Relaxed structures: V3Ir

A uniaxial stress strained V3Ir along [001]. Positive strain is tensile. The atoms and the rest of the lattice relaxed, so that the only stress is the imposed one.

V3Ir (Pm-3n), relaxed in BEEF-vdW (VASP):
{"group": "Pm-3n", "cell": {"a": 4.786}, "sites": [["Ir", "2a", 0, 0, 0], ["V", "6c", 0, 0.5, 0.25]]}

V3Ir (Pm-3n), relaxed in WC (GPAW):
{"group": "Pm-3n", "cell": {"a": 4.745}, "sites": [["Ir", "2a", 0, 0, 0], ["V", "6c", 0, 0.5, 0.25]]}

V3Ir (Pm-3n), -3% uniaxial strain along [001], relaxed in r2SCAN (our DFT code):
{"group": "P4_2/mmc", "cell": {"a": 4.791, "c": 4.613}, "sites": [["Ir", "2c", 0, 0.5, 0], ["V", "2e", 0, 0, 0.25], ["V", "4k", 0.2518, 0.5, 0.5]]}

V3Ir (Pm-3n), -3% uniaxial strain along [001], relaxed in PBEsol (our DFT code):
{"group": "P4_2/mmc", "cell": {"a": 4.765, "c": 4.587}, "sites": [["Ir", "2c", 0, 0.5, 0], ["V", "2e", 0, 0, 0.25], ["V", "4k", 0.2519, 0.5, 0.5]]}

V3Ir (Pm-3n), -3% uniaxial strain along [001], relaxed in BEEF-vdW (VASP):
{"group": "P4_2/mmc", "cell": {"a": 4.821, "c": 4.643}, "sites": [["Ir", "2c", 0, 0.5, 0], ["V", "2e", 0, 0, 0.25], ["V", "4k", 0.2518, 0.5, 0.5]]}

V3Ir (Pm-3n), -3% uniaxial strain along [001], relaxed in r2SCAN+SOC (our DFT code):
{"group": "P4_2/mmc", "cell": {"a": 4.79, "c": 4.612}, "sites": [["Ir", "2c", 0, 0.5, 0], ["V", "2e", 0, 0, 0.25], ["V", "4k", 0.2517, 0.5, 0.5]]}

V3Ir (Pm-3n), -3% uniaxial strain along [001], relaxed in HSE06 (our DFT code):
{"group": "P4_2/mmc", "cell": {"a": 4.766, "c": 4.591}, "sites": [["Ir", "2c", 0, 0.5, 0], ["V", "2e", 0, 0, 0.25], ["V", "4k", 0.252, 0.5, 0.5]]}

V3Ir (Pm-3n), -1.5% uniaxial strain along [001], relaxed in r2SCAN (our DFT code):
{"group": "P4_2/mmc", "cell": {"a": 4.772, "c": 4.685}, "sites": [["Ir", "2c", 0, 0.5, 0], ["V", "2e", 0, 0, 0.25], ["V", "4k", 0.2508, 0.5, 0.5]]}

V3Ir (Pm-3n), -1.5% uniaxial strain along [001], relaxed in PBEsol (our DFT code):
{"group": "P4_2/mmc", "cell": {"a": 4.746, "c": 4.658}, "sites": [["Ir", "2c", 0, 0.5, 0], ["V", "2e", 0, 0, 0.25], ["V", "4k", 0.2509, 0.5, 0.5]]}

V3Ir (Pm-3n), -1.5% uniaxial strain along [001], relaxed in BEEF-vdW (VASP):
{"group": "P4_2/mmc", "cell": {"a": 4.803, "c": 4.714}, "sites": [["Ir", "2c", 0, 0.5, 0], ["V", "2e", 0, 0, 0.25], ["V", "4k", 0.2509, 0.5, 0.5]]}

V3Ir (Pm-3n), -1.5% uniaxial strain along [001], relaxed in r2SCAN+SOC (our DFT code):
{"group": "P4_2/mmc", "cell": {"a": 4.772, "c": 4.684}, "sites": [["Ir", "2c", 0, 0.5, 0], ["V", "2e", 0, 0, 0.25], ["V", "4k", 0.2508, 0.5, 0.5]]}

V3Ir (Pm-3n), -1.5% uniaxial strain along [001], relaxed in HSE06 (our DFT code):
{"group": "P4_2/mmc", "cell": {"a": 4.749, "c": 4.662}, "sites": [["Ir", "2c", 0, 0.5, 0], ["V", "2e", 0, 0, 0.25], ["V", "4k", 0.251, 0.5, 0.5]]}

V3Ir (Pm-3n), +1.5% uniaxial strain along [001], relaxed in r2SCAN (our DFT code):
{"group": "P4_2/mmc", "cell": {"a": 4.74, "c": 4.827}, "sites": [["Ir", "2c", 0, 0.5, 0], ["V", "2e", 0, 0, 0.25], ["V", "4k", 0.2492, 0.5, 0.5]]}

V3Ir (Pm-3n), +1.5% uniaxial strain along [001], relaxed in PBEsol (our DFT code):
{"group": "P4_2/mmc", "cell": {"a": 4.713, "c": 4.8}, "sites": [["Ir", "2c", 0, 0.5, 0], ["V", "2e", 0, 0, 0.25], ["V", "4k", 0.2491, 0.5, 0.5]]}

V3Ir (Pm-3n), +1.5% uniaxial strain along [001], relaxed in BEEF-vdW (VASP):
{"group": "P4_2/mmc", "cell": {"a": 4.771, "c": 4.858}, "sites": [["Ir", "2c", 0, 0.5, 0], ["V", "2e", 0, 0, 0.25], ["V", "4k", 0.2492, 0.5, 0.5]]}

V3Ir (Pm-3n), +1.5% uniaxial strain along [001], relaxed in r2SCAN+SOC (our DFT code):
{"group": "P4_2/mmc", "cell": {"a": 4.74, "c": 4.826}, "sites": [["Ir", "2c", 0, 0.5, 0], ["V", "2e", 0, 0, 0.25], ["V", "4k", 0.2493, 0.5, 0.5]]}

V3Ir (Pm-3n), +1.5% uniaxial strain along [001], relaxed in HSE06 (our DFT code):
{"group": "P4_2/mmc", "cell": {"a": 4.718, "c": 4.804}, "sites": [["Ir", "2c", 0, 0.5, 0], ["V", "2e", 0, 0, 0.25], ["V", "4k", 0.2491, 0.5, 0.5]]}

V3Ir (Pm-3n), +3% uniaxial strain along [001], relaxed in r2SCAN (our DFT code):
{"group": "P4_2/mmc", "cell": {"a": 4.726, "c": 4.899}, "sites": [["Ir", "2c", 0, 0.5, 0], ["V", "2e", 0, 0, 0.25], ["V", "4k", 0.2485, 0.5, 0.5]]}

V3Ir (Pm-3n), +3% uniaxial strain along [001], relaxed in PBEsol (our DFT code):
{"group": "P4_2/mmc", "cell": {"a": 4.698, "c": 4.871}, "sites": [["Ir", "2c", 0, 0.5, 0], ["V", "2e", 0, 0, 0.25], ["V", "4k", 0.2483, 0.5, 0.5]]}

V3Ir (Pm-3n), +3% uniaxial strain along [001], relaxed in BEEF-vdW (VASP):
{"group": "P4_2/mmc", "cell": {"a": 4.756, "c": 4.93}, "sites": [["Ir", "2c", 0, 0.5, 0], ["V", "2e", 0, 0, 0.25], ["V", "4k", 0.2484, 0.5, 0.5]]}

V3Ir (Pm-3n), +3% uniaxial strain along [001], relaxed in WC (GPAW):
{"group": "P4_2/mmc", "cell": {"a": 4.713, "c": 4.887}, "sites": [["Ir", "2c", 0, 0.5, 0], ["V", "2e", 0, 0, 0.25], ["V", "4k", 0.2483, 0.5, 0.5]]}

V3Ir (Pm-3n), +3% uniaxial strain along [001], relaxed in r2SCAN+SOC (our DFT code):
{"group": "P4_2/mmc", "cell": {"a": 4.725, "c": 4.898}, "sites": [["Ir", "2c", 0, 0.5, 0], ["V", "2e", 0, 0, 0.25], ["V", "4k", 0.2486, 0.5, 0.5]]}

V3Ir (Pm-3n), +3% uniaxial strain along [001], relaxed in HSE06 (our DFT code):
{"group": "P4_2/mmc", "cell": {"a": 4.705, "c": 4.875}, "sites": [["Ir", "2c", 0, 0.5, 0], ["V", "2e", 0, 0, 0.25], ["V", "4k", 0.2481, 0.5, 0.5]]}

V3Ir (Pm-3n), +3% uniaxial strain along [001], relaxed in LDA (SIESTA):
{"group": "P4_2/mmc", "cell": {"a": 4.664, "c": 4.838}, "sites": [["Ir", "2c", 0, 0.5, 0], ["V", "2e", 0, 0, 0.25], ["V", "4k", 0.2482, 0.5, 0.5]]}

V3Ir (Pm-3n), +3% uniaxial strain along [001], other dimensions held, relaxed in r2SCAN (our DFT code):
{"group": "P4_2/mmc", "cell": {"a": 4.756, "c": 4.899}, "sites": [["Ir", "2c", 0, 0.5, 0], ["V", "2e", 0, 0, 0.25], ["V", "4k", 0.2488, 0.5, 0.5]]}

V3Ir (Pm-3n), +3% uniaxial strain along [001], other dimensions held, relaxed in PBEsol (our DFT code):
{"group": "P4_2/mmc", "cell": {"a": 4.729, "c": 4.871}, "sites": [["Ir", "2c", 0, 0.5, 0], ["V", "2e", 0, 0, 0.25], ["V", "4k", 0.2486, 0.5, 0.5]]}

V3Ir (Pm-3n), +3% uniaxial strain along [001], other dimensions held, relaxed in BEEF-vdW (VASP):
{"group": "P4_2/mmc", "cell": {"a": 4.786, "c": 4.93}, "sites": [["Ir", "2c", 0, 0.5, 0], ["V", "2e", 0, 0, 0.25], ["V", "4k", 0.2487, 0.5, 0.5]]}

V3Ir (Pm-3n), +3% uniaxial strain along [001], other dimensions held, relaxed in r2SCAN+SOC (our DFT code):
{"group": "P4_2/mmc", "cell": {"a": 4.755, "c": 4.898}, "sites": [["Ir", "2c", 0, 0.5, 0], ["V", "2e", 0, 0, 0.25], ["V", "4k", 0.2488, 0.5, 0.5]]}

V3Ir (Pm-3n), +3% uniaxial strain along [001], other dimensions held, relaxed in HSE06 (our DFT code):
{"group": "P4_2/mmc", "cell": {"a": 4.733, "c": 4.875}, "sites": [["Ir", "2c", 0, 0.5, 0], ["V", "2e", 0, 0, 0.25], ["V", "4k", 0.2484, 0.5, 0.5]]}
